Relaxed structures: WIrO4

Biaxial strain was applied to WIrO4 in the (100) plane. Positive strain is tensile. Indices refer to the conventional cell of the ordered crystal (Cmmm). On the tetragonal axes of the simpler crystal in which W and Ir aren't told apart, (100) is of the type {110}. The atoms and the rest of the lattice relaxed, so that the only stress is the imposed one.

WIrO4 (Cmmm), -1% biaxial strain in the (100) plane, relaxed in r2SCAN (VASP):
{"group": "Cmmm", "cell": {"a": 6.586, "b": 6.638, "c": 3.013}, "sites": [["Ir", "2a", 0, 0, 0], ["O", "4h", 0.2077, 0, 0.5], ["O", "4i", 0, 0.3023, 0], ["W", "2c", 0, 0.5, 0.5]]}

WIrO4 (Cmmm), -1% biaxial strain in the (100) plane, relaxed in PBEsol (VASP):
{"group": "Cmmm", "cell": {"a": 6.576, "b": 6.62, "c": 2.986}, "sites": [["Ir", "2a", 0, 0, 0], ["O", "4h", 0.2063, 0, 0.5], ["O", "4i", 0, 0.2997, 0], ["W", "2c", 0, 0.5, 0.5]]}

WIrO4 (Cmmm), -1% biaxial strain in the (100) plane, relaxed in LDA (SIESTA):
{"group": "Cmmm", "cell": {"a": 6.495, "b": 6.531, "c": 2.972}, "sites": [["Ir", "2a", 0, 0, 0], ["O", "4h", 0.2044, 0, 0.5], ["O", "4i", 0, 0.2994, 0], ["W", "2c", 0, 0.5, 0.5]]}

WIrO4 (Cmmm), -0.5% biaxial strain in the (100) plane, relaxed in r2SCAN (VASP):
{"group": "Cmmm", "cell": {"a": 6.569, "b": 6.672, "c": 3.028}, "sites": [["Ir", "2a", 0, 0, 0], ["O", "4h", 0.2071, 0, 0.5], ["O", "4i", 0, 0.3029, 0], ["W", "2c", 0, 0.5, 0.5]]}

WIrO4 (Cmmm), -0.5% biaxial strain in the (100) plane, relaxed in PBEsol (VASP):
{"group": "Cmmm", "cell": {"a": 6.557, "b": 6.654, "c": 3.001}, "sites": [["Ir", "2a", 0, 0, 0], ["O", "4h", 0.2056, 0, 0.5], ["O", "4i", 0, 0.3002, 0], ["W", "2c", 0, 0.5, 0.5]]}

WIrO4 (Cmmm), -0.5% biaxial strain in the (100) plane, relaxed in LDA (SIESTA):
{"group": "Cmmm", "cell": {"a": 6.477, "b": 6.564, "c": 2.987}, "sites": [["Ir", "2a", 0, 0, 0], ["O", "4h", 0.2037, 0, 0.5], ["O", "4i", 0, 0.2999, 0], ["W", "2c", 0, 0.5, 0.5]]}

WIrO4 (Cmmm), +0.5% biaxial strain in the (100) plane, relaxed in r2SCAN (VASP):
{"group": "Cmmm", "cell": {"a": 6.535, "b": 6.739, "c": 3.058}, "sites": [["Ir", "2a", 0, 0, 0], ["O", "4h", 0.2059, 0, 0.5], ["O", "4i", 0, 0.3041, 0], ["W", "2c", 0, 0.5, 0.5]]}

WIrO4 (Cmmm), +0.5% biaxial strain in the (100) plane, relaxed in PBEsol (VASP):
{"group": "Cmmm", "cell": {"a": 6.522, "b": 6.721, "c": 3.031}, "sites": [["Ir", "2a", 0, 0, 0], ["O", "4h", 0.2043, 0, 0.5], ["O", "4i", 0, 0.3013, 0], ["W", "2c", 0, 0.5, 0.5]]}

WIrO4 (Cmmm), +0.5% biaxial strain in the (100) plane, relaxed in LDA (SIESTA):
{"group": "Cmmm", "cell": {"a": 6.441, "b": 6.63, "c": 3.017}, "sites": [["Ir", "2a", 0, 0, 0], ["O", "4h", 0.2024, 0, 0.5], ["O", "4i", 0, 0.3009, 0], ["W", "2c", 0, 0.5, 0.5]]}

WIrO4 (Cmmm), +1% biaxial strain in the (100) plane, relaxed in r2SCAN (VASP):
{"group": "Cmmm", "cell": {"a": 6.518, "b": 6.772, "c": 3.074}, "sites": [["Ir", "2a", 0, 0, 0], ["O", "4h", 0.2053, 0, 0.5], ["O", "4i", 0, 0.3047, 0], ["W", "2c", 0, 0.5, 0.5]]}

WIrO4 (Cmmm), +1% biaxial strain in the (100) plane, relaxed in PBEsol (VASP):
{"group": "Cmmm", "cell": {"a": 6.505, "b": 6.754, "c": 3.046}, "sites": [["Ir", "2a", 0, 0, 0], ["O", "4h", 0.2036, 0, 0.5], ["O", "4i", 0, 0.3019, 0], ["W", "2c", 0, 0.5, 0.5]]}

WIrO4 (Cmmm), +1% biaxial strain in the (100) plane, relaxed in LDA (SIESTA):
{"group": "Cmmm", "cell": {"a": 6.425, "b": 6.663, "c": 3.032}, "sites": [["Ir", "2a", 0, 0, 0], ["O", "4h", 0.2017, 0, 0.5], ["O", "4i", 0, 0.3015, 0], ["W", "2c", 0, 0.5, 0.5]]}

WIrO4 (Cmmm), +1% biaxial strain in the (100) plane, other dimensions held, relaxed in r2SCAN (VASP):
{"group": "Cmmm", "cell": {"a": 6.552, "b": 6.772, "c": 3.074}, "sites": [["Ir", "2a", 0, 0, 0], ["O", "4h", 0.2059, 0, 0.5], ["O", "4i", 0, 0.3048, 0], ["W", "2c", 0, 0.5, 0.5]]}

WIrO4 (Cmmm), +1% biaxial strain in the (100) plane, other dimensions held, relaxed in PBEsol (VASP):
{"group": "Cmmm", "cell": {"a": 6.54, "b": 6.754, "c": 3.046}, "sites": [["Ir", "2a", 0, 0, 0], ["O", "4h", 0.2042, 0, 0.5], ["O", "4i", 0, 0.302, 0], ["W", "2c", 0, 0.5, 0.5]]}

WIrO4 (Cmmm), +1% biaxial strain in the (100) plane, other dimensions held, relaxed in LDA (SIESTA):
{"group": "Cmmm", "cell": {"a": 6.459, "b": 6.663, "c": 3.032}, "sites": [["Ir", "2a", 0, 0, 0], ["O", "4h", 0.2023, 0, 0.5], ["O", "4i", 0, 0.3015, 0], ["W", "2c", 0, 0.5, 0.5]]}
